Computed properties of Pb2HgZn3O6 (P3m1)

This crystal was derived from Mg2HgZn3Te6 (P3m1; itself made from ZnTe by substitution) by replacing Te by O, then replacing Mg by Pb.

r2SCAN: meta-GGA DFT (our DFT code), gave the structure
HSE06: hybrid DFT (VASP), relaxed for itself
PBEsol: plane-wave DFT (our DFT code), relaxed for itself

Computing times, on virtual CPUs of a shared AMD EPYC server
Method | k-points | One run
r2SCAN (our DFT code) | 9×9×2 | 55 s on 1 CPU
PBEsol (our DFT code) | 9×9×2 | 36 s on 1 CPU
MS2 (VASP) | 9×9×2 | not given
TM (VASP) | 9×9×2 | not given
CAM-B3LYP (VASP) | 5×5×1 | not given
HSE06 (VASP) | 5×5×1 | not given
One run is the wall time to compute the 12-atom cell from scratch, at fixed geometry with those k-points, plus any analysis of its bands, orbitals and charges, which differs between methods. Semilocal runs correct the energies, forces and stresses of HSE06 (VASP) for a coarse k-mesh, and a single run's time leaves them out.

A machine-learned potential finds that this structure, once disturbed, distorts and gains at least 31 meV per atom. Spin-orbit coupling is left out of the properties listed below, though the crystal holds Hg and Pb. The HSE06 k-mesh is coarse, which can put its gap about 0.1 eV off.

Property | Method and value
Band gap (eV) | r2SCAN gives 0.30, HSE06 gives 0.89, PBEsol gives 0.04
Formation energy (eV/atom) | r2SCAN gives −1.075, HSE06 gives −0.964, PBEsol gives −0.975
Volume per atom (Å³) | r2SCAN gives 15.35, HSE06 gives 15.58, PBEsol gives 15.17
Harmonic-mean electron mass (m_e) | r2SCAN gives 0.191, HSE06 gives 0.297

In r2SCAN the gap is indirect; the valence edge is mainly O p and Pb s. CAM-B3LYP typically makes a semiconductor's gap 2.5 eV too wide. The hybrid CAM-B3LYP in the program VASP disagrees on the band gap, giving 3.65 eV.

At 0 K, r2SCAN finds it unstable, with imaginary vibration at the zone centre (down to 34i cm⁻¹).

The crystal is trigonal, P3m1 (No. 156), with a = 3.400 Å, c = 18.392 Å. Its sites are Pb 1a (0, 0, 0.7547), 1c (2/3, 1/3, 0.0975); Zn 1b (1/3, 2/3, 0.9232), 1b (1/3, 2/3, 0.4015), 1a (0, 0, 0.2664); O 1a (0, 0, 0.8969), 1c (2/3, 1/3, 0.6898), 1b (1/3, 2/3, 0.5088), 1a (0, 0, 0.3752), 1c (2/3, 1/3, 0.2395), 1b (1/3, 2/3, 0.0317); Hg 1c (2/3, 1/3, 0.5647).